Relaxed structures: PbBi2S4

In PbBi2S4, every Bi atom was replaced by As or Sb. Each began in the structure of PbBi2S4, and the atoms and the lattice relaxed within its symmetry.

PbBi2S4 (R-3m), relaxed in LDA (SIESTA):
{"group": "R-3m", "cell": {"a": 4.048, "c": 36.767}, "sites": [["Bi", "6c", 0, 0, 0.4305], ["Pb", "3a", 0, 0, 0], ["S", "6c", 0, 0, 0.1363], ["S", "6c", 0, 0, 0.2856]]}

PbAs2S4 (R-3m), unstable to distortion according to a learned potential, relaxed in rev-vdW-DF2 (VASP):
{"group": "R-3m", "cell": {"a": 3.769, "c": 37.347}, "sites": [["As", "6c", 0, 0, 0.4293], ["Pb", "3a", 0, 0, 0], ["S", "6c", 0, 0, 0.1305], ["S", "6c", 0, 0, 0.2814]]}

PbAs2S4 (R-3m), unstable to distortion according to a learned potential, relaxed in LDA (SIESTA):
{"group": "R-3m", "cell": {"a": 3.751, "c": 35.975}, "sites": [["As", "6c", 0, 0, 0.4314], ["Pb", "3a", 0, 0, 0], ["S", "6c", 0, 0, 0.1342], ["S", "6c", 0, 0, 0.2802]]}

PbSb2S4 (R-3m), relaxed in r2SCAN+rVV10 (VASP):
{"group": "R-3m", "cell": {"a": 3.965, "c": 38.253}, "sites": [["Pb", "3a", 0, 0, 0], ["S", "6c", 0, 0, 0.1302], ["S", "6c", 0, 0, 0.2855], ["Sb", "6c", 0, 0, 0.4277]]}

PbSb2S4 (R-3m), relaxed in rev-vdW-DF2 (VASP):
{"group": "R-3m", "cell": {"a": 3.985, "c": 37.939}, "sites": [["Pb", "3a", 0, 0, 0], ["S", "6c", 0, 0, 0.132], ["S", "6c", 0, 0, 0.285], ["Sb", "6c", 0, 0, 0.4287]]}
